Computed properties of BiSb5As3Se3 (Cm)

BiSb5As3Se3 was modelled from Bi2AsSe (R-3m) by replacing 83.3% of the Bi by Sb in an ordered pattern.

How was it computed?
Structure relaxed by PBEsol in a DFT program.

Computing times, on virtual CPUs of a shared AMD EPYC server
Method | k-points | One run
PBEsol | 7×7×6 | 2.5 min on 2 CPUs
One run is the wall time to compute the 12-atom cell from scratch, at fixed geometry with those k-points, plus any analysis of its bands, orbitals and charges, which differs between methods.

The density of states is a broadened average over interpolated bands, and can be 20% or more from the value at the Fermi level itself. The k-mesh alone changes the proportions of a cell here by 9.1%, so axial ratios and single lattice constants are uncertain by about that much. The k-mesh alone can make changes of about 3% in the density of states, so its trend here is hardly resolved.

What does the calculation predict?
Property | PBEsol
Formation energy (eV/atom) | −0.044
Volume per atom (Å³) | 25.02
Density of states within 0.4 eV of E_F (states/eV per atom) | 0.48

It has no band gap in PBEsol. r2SCAN in a DFT program has no result, as its relaxation didn't settle in 14 steps. The machine-learned potential MACE-MPA-0 has no result, as it relaxes the crystal to another structure.

What is known of its stability?
At 0 K, PBEsol finds no imaginary vibration at the zone centre.

Where are the atoms?
The crystal is monoclinic (Cm). Its primitive cell in POSCAR format:
BiSb5As3Se3
1.0
-5.8653 -3.3863 -0.1847
6.09 -3.7755 0.0923
2.1301 1.2298 7.0861
As Se Sb Bi
3 3 5 1
Direct
0.9919 0.9937 0.9954
0.3316 0.673 0.9954
0.6724 0.3333 0.9961
0.4989 0.9951 0.5027
0.8371 0.6716 0.5027
0.1624 0.3333 0.4992
0.9211 0.3333 0.7627
0.2566 0.0037 0.7621
0.5862 0.663 0.7621
0.7463 0.9987 0.239
0.0809 0.6679 0.239
0.4147 0.3333 0.2435